Relaxed structures: Cu2ZnSnS4

One point defect at a time was put into Cu2ZnSnS4: Sn vacancy; S-on-Sn antisite; Zn interstitial. The perfect cell has 32 atoms. Its lattice was held, and the atoms relaxed.

A neutral Sn vacancy in Cu2ZnSnS4 (P-42c), 32-atom cell, relaxed in r2SCAN:
{"group": "F222", "cell": {"a": 10.828, "b": 10.828, "c": 21.644}, "sites": [["Cu", "8g", 0, 0, 0.2498], ["Cu", "8h", 0.25, 0.25, 0.5059], ["Cu", "16k", 0.244, 0.0083, 0.877], ["S", "16k", 0.1204, 0.1168, 0.6855], ["S", "16k", 0.1214, 0.1172, 0.1844], ["S", "16k", 0.1323, 0.1283, 0.435], ["S", "16k", 0.1325, 0.1263, 0.9385], ["Sn", "4b", 0, 0, 0.5], ["Sn", "4c", 0.25, 0.25, 0.25], ["Sn", "4d", 0.25, 0.25, 0.75], ["Zn", "16k", 0.0069, 0.2438, 0.8796]]}

A neutral Sn vacancy in Cu2ZnSnS4 (P-42c), 32-atom cell, relaxed in PBEsol:
{"group": "F222", "cell": {"a": 10.748, "b": 10.748, "c": 21.504}, "sites": [["Cu", "8g", 0, 0, 0.2503], ["Cu", "8h", 0.25, 0.25, 0.505], ["Cu", "16k", 0.2452, 0.0069, 0.8773], ["S", "16k", 0.1196, 0.1153, 0.6844], ["S", "16k", 0.1204, 0.1146, 0.184], ["S", "16k", 0.1324, 0.1245, 0.9394], ["S", "16k", 0.1345, 0.1301, 0.4347], ["Sn", "4b", 0, 0, 0.5], ["Sn", "4c", 0.25, 0.25, 0.25], ["Sn", "4d", 0.25, 0.25, 0.75], ["Zn", "16k", 0.0072, 0.2428, 0.8798]]}

A neutral S-on-Sn antisite in Cu2ZnSnS4 (P-42c), 32-atom cell, relaxed in r2SCAN:
32
Lattice="-5.4142 5.4142 0 -5.4142 -5.4142 0 5.4142 0 10.8221" pbc="T T T"
Cu -5.48 -0.147 0.123
Zn -8.136 2.639 0.055
S -3.93 -4.271 1.25
S -1.384 -1.267 1.281
S -4.075 1.252 1.326
S -6.87 -1.395 1.47
S -5.72 -2.702 2.716
Cu -8.117 0.035 2.701
Cu -2.703 -0.025 2.732
Sn -5.455 2.712 2.716
S -1.456 1.405 3.963
S -4.075 4.172 4.107
S -3.93 -1.134 4.183
S -6.798 1.277 4.152
Cu -0.066 0.157 5.31
Zn -2.722 -2.629 5.378
Cu -5.346 0.007 5.439
Zn -2.752 2.779 5.436
S -1.234 -1.318 6.691
S 1.279 1.42 6.69
S -1.27 4.038 6.74
S -4.129 1.446 6.78
Cu -0.027 -2.649 8.129
Sn -2.688 0.005 8.128
Sn 2.672 0.005 8.128
Cu -0.027 2.659 8.126
S -1.27 -4.028 9.515
S -4.129 -1.436 9.475
S 1.279 -1.41 9.565
S -1.234 1.328 9.564
Cu -5.346 0.003 10.816
Zn 2.662 2.645 10.819

A neutral S-on-Sn antisite in Cu2ZnSnS4 (P-42c), 32-atom cell, relaxed in PBEsol:
32
Lattice="-5.3738 5.3738 0 -5.3738 -5.3738 0 5.3738 0 10.7521" pbc="T T T"
Cu -10.711 0.001 0.001
Zn -2.695 2.655 0.016
Zn -2.727 -2.75 0.063
Cu -5.422 -0.105 0.099
S -3.948 -4.227 1.284
S -1.398 -1.242 1.268
S -4.018 1.237 1.305
S -6.782 -1.329 1.44
S -5.59 -2.682 2.699
Cu -8.061 0.021 2.695
Cu -2.687 -0.011 2.703
Sn -5.411 2.692 2.699
S -1.409 1.339 3.958
S -3.948 -1.137 4.114
S -6.772 1.252 4.129
S -4.018 4.147 4.093
Zn -2.727 -2.614 5.335
Cu -0.048 0.114 5.299
Cu -5.337 0.009 5.397
Zn -2.695 2.729 5.381
S -1.228 -1.331 6.631
S -4.118 1.432 6.701
S 1.238 1.417 6.652
S -1.235 3.993 6.692
Cu -0.025 -2.639 8.056
Sn -2.68 0.005 8.075
Sn 2.657 0.005 8.075
Cu -0.025 2.649 8.094
S -4.118 -1.422 9.449
S -1.235 -3.983 9.458
S 1.238 -1.407 9.498
S -1.228 1.341 9.519

A neutral Zn interstitial in Cu2ZnSnS4 (P-42c), 32-atom cell, relaxed in r2SCAN:
33
Lattice="-5.4142 5.4142 0 -5.4142 -5.4142 0 5.4142 0 10.8221" pbc="T T T"
Zn -8.086 -2.644 0.084
Zn -2.705 -2.621 0.057
Cu -5.493 0.126 0.096
S -1.313 -1.177 1.257
S -4.028 1.37 1.313
S -3.952 -4.077 1.381
S -6.827 -1.18 1.394
Cu -2.616 0.122 2.587
Sn -5.334 -2.582 2.701
Sn -5.372 2.836 2.697
Cu -8.078 0.107 2.805
S -3.874 -1.131 3.998
S -1.361 1.367 4.018
S -6.718 1.4 4.123
S -4 4.233 4.134
Cu -5.233 0.147 5.308
Zn -2.648 -2.57 5.363
Cu 0.052 0.256 5.386
Zn -2.587 2.783 5.375
S -0.939 4.022 6.515
S -1.219 -1.237 6.717
S -4.051 1.463 6.748
S 1.325 1.716 6.687
Sn 1.954 -0.596 7.302
Sn -2.626 0.098 8.185
Cu 0.08 2.837 8.222
Zn 0.015 -2.632 8.315
Cu -1.111 5.095 8.399
S -1.324 -3.946 9.573
S -4.05 -1.273 9.586
S -1.23 1.531 9.554
S 1.246 -1.28 9.754
Cu 0.063 -5.269 10.813

A neutral Zn interstitial in Cu2ZnSnS4 (P-42c), 32-atom cell, relaxed in PBEsol:
33
Lattice="-5.3738 5.3738 0 -5.3738 -5.3738 0 5.3738 0 10.7521" pbc="T T T"
Zn -8.031 -2.623 0.096
Zn -2.68 -2.607 0.055
Cu -5.454 0.119 0.099
S -1.311 -1.146 1.235
S -3.996 1.337 1.301
S -3.926 -4.069 1.351
S -6.792 -1.15 1.38
Cu -2.593 0.121 2.568
Sn -5.288 -2.557 2.683
Sn -5.333 2.821 2.685
Cu -8.033 0.11 2.785
S -3.835 -1.094 3.985
S -1.356 1.339 3.995
S -6.684 1.37 4.099
S -3.959 4.224 4.13
Zn -2.619 -2.54 5.328
Cu -5.196 0.157 5.276
Zn -2.556 2.761 5.342
Cu 0.05 0.252 5.354
S -0.909 3.989 6.475
S 1.299 1.714 6.63
S -1.179 -1.228 6.653
S -4.036 1.473 6.689
Sn 1.956 -0.595 7.254
Sn -2.604 0.098 8.129
Cu 0.091 2.8 8.173
Zn 0.011 -2.617 8.253
Cu -1.079 5.001 8.399
S -1.349 -3.917 9.486
S -4.041 -1.269 9.535
S -1.196 1.527 9.505
S 1.23 -1.273 9.695
Cu 0.044 -5.214 10.72
